Crystal record: Ca2SnGa2 (P4/mbm)

Ca2SnGa2 was derived from Ca2SnGe2 (P4/mbm) by replacing Ge by Ga.

How was it computed?
r2SCAN: meta-GGA DFT (VASP), gave the structure
PBEsol: plane-wave DFT (VASP), relaxed for itself
MACE-MPA-0: machine-learned potential, relaxed for itself

Computing times, on virtual CPUs of a shared Intel Xeon server
Method | k-points | One run
r2SCAN (VASP) | 4×4×7 | not given
r2SCAN (GPAW) | 4×4×7 | 4.6 min on 8 CPUs
PBEsol (VASP) | 4×4×7 | not given
MACE-MPA-0 | n/a | under 1 s on 1 CPU
One run is the wall time to compute the 10-atom cell from scratch, at fixed geometry with those k-points, plus any analysis of its bands, orbitals and charges, which differs between methods.

The density of states is a broadened average over interpolated bands, and can be 20% or more from the value at the Fermi level itself.

What does the calculation predict?
Property | r2SCAN | PBEsol | MACE-MPA-0
Formation energy (eV/atom) | −0.543 | −0.522 | −0.499
Volume per atom (Å³) | 24.67 | 23.99 | 24.77
Bulk modulus (GPa) | n/a | n/a | 35
Density of states at E_F (states/eV per atom) | 0.42 | 0.48 | n/a
Shear modulus (GPa) | n/a | n/a | 23
Debye temperature from elasticity (K) | n/a | n/a | 255

It has no band gap in r2SCAN, and the states at the Fermi level are mainly Ga p and Ca d.

What is known of its stability?
At 0 K, local-orbital LDA in the program CP2K finds no imaginary vibration at the zone centre.

Where are the atoms?
The crystal is tetragonal (P4/mbm). Its primitive cell in JSON:
{"lattice_angstrom": [[7.2923, 0.0, 0.0], [0.0, 7.2923, 0.0], [0.0, 0.0, 4.64]], "species": ["Ca", "Ca", "Ca", "Ca", "Ga", "Ga", "Ga", "Ga", "Sn", "Sn"], "fractional": [[0.6765, 0.1765, 0.5], [0.3235, 0.8235, 0.5], [0.1765, 0.3235, 0.5], [0.8235, 0.6765, 0.5], [0.1222, 0.6222, 0.0], [0.8778, 0.3778, 0.0], [0.6222, 0.8778, 0.0], [0.3778, 0.1222, 0.0], [0.5, 0.5, 0.0], [0.0, 0.0, 0.0]]}